Relaxed structures: Ti2TaMo5

The Ti and Ta atoms of Ti2TaMo5 were arranged in different patterns on the sites that they share. All patterns used one cell of 16 atoms with 6 of these sites, and the atoms and the lattice relaxed.

Ti2TaMo5 (I4/mmm), relaxed in PBEsol (VASP):
{"group": "I4/mmm", "cell": {"a": 6.289, "c": 6.28}, "sites": [["Mo", "2b", 0, 0, 0.5], ["Mo", "8f", 0.25, 0.25, 0.25], ["Ta", "2a", 0, 0, 0], ["Ti", "4c", 0, 0.5, 0]]}

Ti2TaMo5 (P4/mmm), relaxed in PBEsol (VASP):
{"group": "P4/mmm", "cell": {"a": 6.283, "c": 6.288}, "sites": [["Mo", "1b", 0, 0, 0.5], ["Mo", "1c", 0.5, 0.5, 0], ["Mo", "8r", 0.2501, 0.2501, 0.2516], ["Ta", "2f", 0, 0.5, 0], ["Ti", "1a", 0, 0, 0], ["Ti", "1d", 0.5, 0.5, 0.5], ["Ti", "2e", 0, 0.5, 0.5]]}

Ti2TaMo5 (P42/mmc), relaxed in PBEsol (VASP):
{"group": "P4_2/mmc", "cell": {"a": 6.282, "c": 6.292}, "sites": [["Mo", "2d", 0, 0.5, 0.5], ["Mo", "8n", 0.2485, 0.2485, 0.25], ["Ta", "2b", 0.5, 0.5, 0], ["Ti", "2a", 0, 0, 0], ["Ti", "2c", 0, 0.5, 0]]}
